Relaxed structures: CdSiAs2

In CdSiAs2, one Si atom in 10 was replaced by Ni or Se. All runs used one cell of 40 atoms, in which the atoms and the lattice relaxed.

Ni substituting for Si in CdSiAs2 (I-42d), 1 in 10, relaxed in r2SCAN (our DFT code):
{"group": "I-4", "cell": {"a": 13.152, "c": 11.027}, "sites": [["As", "8g", 0.0349, 0.1409, 0.6265], ["As", "8g", 0.0422, 0.667, 0.8735], ["As", "8g", 0.0568, 0.6249, 0.3775], ["As", "8g", 0.0643, 0.1599, 0.1247], ["As", "8g", 0.2362, 0.7449, 0.6269], ["Cd", "2a", 0, 0, 0], ["Cd", "2d", 0, 0.5, 0.75], ["Cd", "8g", 0.0975, 0.7935, 0.2558], ["Cd", "8g", 0.0977, 0.3001, 0.5015], ["Ni", "2c", 0, 0.5, 0.25], ["Si", "2b", 0, 0, 0.5], ["Si", "8g", 0.101, 0.8017, 0.7507], ["Si", "8g", 0.1013, 0.3005, 0.9965]]}

Ni substituting for Si in CdSiAs2 (I-42d), 1 in 10, relaxed in PBEsol (our DFT code):
{"group": "I-4", "cell": {"a": 13.068, "c": 11.019}, "sites": [["As", "8g", 0.0355, 0.1418, 0.6264], ["As", "8g", 0.0428, 0.6653, 0.8745], ["As", "8g", 0.0561, 0.6256, 0.3754], ["As", "8g", 0.063, 0.1594, 0.1248], ["As", "8g", 0.2378, 0.7454, 0.6274], ["Cd", "2a", 0, 0, 0], ["Cd", "2d", 0, 0.5, 0.75], ["Cd", "8g", 0.0973, 0.2999, 0.5005], ["Cd", "8g", 0.0974, 0.7944, 0.2568], ["Ni", "2c", 0, 0.5, 0.25], ["Si", "2b", 0, 0, 0.5], ["Si", "8g", 0.1013, 0.8012, 0.7513], ["Si", "8g", 0.1017, 0.3008, 0.9971]]}

Ni substituting for Si in CdSiAs2 (I-42d), 1 in 10, relaxed in LDA (CP2K):
{"group": "I-4", "cell": {"a": 12.956, "c": 10.997}, "sites": [["As", "8g", 0.0362, 0.1419, 0.6266], ["As", "8g", 0.0431, 0.6649, 0.8746], ["As", "8g", 0.0557, 0.6257, 0.3754], ["As", "8g", 0.0627, 0.1592, 0.1246], ["As", "8g", 0.2381, 0.7457, 0.6274], ["Cd", "2a", 0, 0, 0], ["Cd", "2d", 0, 0.5, 0.75], ["Cd", "8g", 0.0972, 0.2997, 0.5004], ["Cd", "8g", 0.0972, 0.794, 0.2563], ["Ni", "2c", 0, 0.5, 0.25], ["Si", "2b", 0, 0, 0.5], ["Si", "8g", 0.1011, 0.8013, 0.7514], ["Si", "8g", 0.1018, 0.301, 0.9971]]}

Se substituting for Si in CdSiAs2 (I-42d), 1 in 10, relaxed in r2SCAN (our DFT code):
{"group": "I-4", "cell": {"a": 13.265, "c": 11.092}, "sites": [["As", "8g", 0.0322, 0.1399, 0.6268], ["As", "8g", 0.0398, 0.6683, 0.8711], ["As", "8g", 0.0599, 0.6444, 0.3954], ["As", "8g", 0.0656, 0.1589, 0.1233], ["As", "8g", 0.2385, 0.7449, 0.63], ["Cd", "2a", 0, 0, 0], ["Cd", "2d", 0, 0.5, 0.75], ["Cd", "8g", 0.0968, 0.7994, 0.254], ["Cd", "8g", 0.1052, 0.2989, 0.5102], ["Se", "2c", 0, 0.5, 0.25], ["Si", "2b", 0, 0, 0.5], ["Si", "8g", 0.1015, 0.8019, 0.7504], ["Si", "8g", 0.1033, 0.2963, 0.9932]]}

Se substituting for Si in CdSiAs2 (I-42d), 1 in 10, relaxed in PBEsol (our DFT code):
{"group": "I-4", "cell": {"a": 13.173, "c": 11.096}, "sites": [["As", "8g", 0.0336, 0.1404, 0.627], ["As", "8g", 0.0404, 0.6671, 0.8709], ["As", "8g", 0.0586, 0.6449, 0.3949], ["As", "8g", 0.0642, 0.1583, 0.1235], ["As", "8g", 0.2396, 0.7455, 0.6295], ["Cd", "2a", 0, 0, 0], ["Cd", "2d", 0, 0.5, 0.75], ["Cd", "8g", 0.097, 0.7989, 0.2542], ["Cd", "8g", 0.1055, 0.2988, 0.5107], ["Se", "2c", 0, 0.5, 0.25], ["Si", "2b", 0, 0, 0.5], ["Si", "8g", 0.1016, 0.802, 0.7502], ["Si", "8g", 0.1031, 0.2964, 0.9935]]}

Se substituting for Si in CdSiAs2 (I-42d), 1 in 10, relaxed in LDA (CP2K):
{"group": "I-4", "cell": {"a": 13.068, "c": 11.069}, "sites": [["As", "8g", 0.034, 0.1407, 0.627], ["As", "8g", 0.0407, 0.6664, 0.8714], ["As", "8g", 0.0587, 0.6454, 0.3942], ["As", "8g", 0.0639, 0.158, 0.1235], ["As", "8g", 0.2399, 0.7456, 0.6295], ["Cd", "2a", 0, 0, 0], ["Cd", "2d", 0, 0.5, 0.75], ["Cd", "8g", 0.0971, 0.7992, 0.2536], ["Cd", "8g", 0.1051, 0.2988, 0.5098], ["Se", "2c", 0, 0.5, 0.25], ["Si", "2b", 0, 0, 0.5], ["Si", "8g", 0.1014, 0.8018, 0.7503], ["Si", "8g", 0.1032, 0.2965, 0.9937]]}
